Orthorhombic Ta2Mo4BC3 from first principles

Ta2Mo4BC3 was built from TaMo2B2 (P4/mbm) by replacing 75% of the B by C in an ordered pattern.

Structure relaxed by r2SCAN in our DFT code. Also run on that structure: the hybrid HSE06 (our DFT code). Relaxed separately: PBEsol (our DFT code) and the machine-learned potential PET-MAD-S 1.6.

Computing times, on virtual CPUs of a shared AMD EPYC server
Method | k-points | One run
r2SCAN (our DFT code) | 5×5×9 | 53 s on 1 CPU
r2SCAN (VASP) | 5×5×9 | not given
PBEsol (our DFT code) | 5×5×9 | 26 s on 1 CPU
rSCAN (VASP) | 5×5×9 | not given
TM (VASP) | 5×5×9 | not given
HSE06 (our DFT code) | 5×5×9 | 64 s on 4 CPUs
PET-MAD-S 1.6 | n/a | under 1 s on 1 CPU
One run is the wall time to compute the 10-atom cell from scratch, at fixed geometry with those k-points, plus any analysis of its bands, orbitals and charges, which differs between methods.

The formation energy's elemental references include diamond-cubic C. HSE06 tends to make a metal's bands too wide and its moments too large, so a GGA is often nearer to measurement. The density of states is a broadened average over interpolated bands, and can be 20% or more from the value at the Fermi level itself.

Property | r2SCAN | HSE06 | PBEsol | PET-MAD-S 1.6
Formation energy (eV/atom) | 0.025 | n/a | −0.008 | −0.028
Volume per atom (Å³) | 11.53 | n/a | 11.32 | 11.43
Bulk modulus (GPa) | n/a | n/a | 308 | 280
Density of states within 0.4 eV of E_F (states/eV per atom) | 0.51 | 0.43 | 0.54 | n/a
Shear modulus (GPa) | n/a | n/a | 85 | 106
Debye temperature from elasticity (K) | n/a | n/a | 404 | 451

It has no band gap in r2SCAN, and the states at the Fermi level are mainly Mo d and Ta d. It has none in HSE06 either.

At 0 K, PBEsol finds no imaginary vibration at the zone centre. In r2SCAN it is unstable against its elements.

The crystal is orthorhombic (Amm2). Its primitive cell in POSCAR format:
Ta2Mo4BC3
1.0
-6.1681 0.1198 0
0.1198 -6.1681 0
0 0 3.0322
B C Mo Ta
1 3 4 2
Direct
0.3539 0.8539 0
0.6498 0.1498 0
0.1548 0.3475 0
0.8475 0.6548 0
0.1426 0.6426 0.5
0.8378 0.3378 0.5
0.3573 0.1518 0.5
0.6518 0.8573 0.5
0.0006 0.004 0
0.504 0.5006 0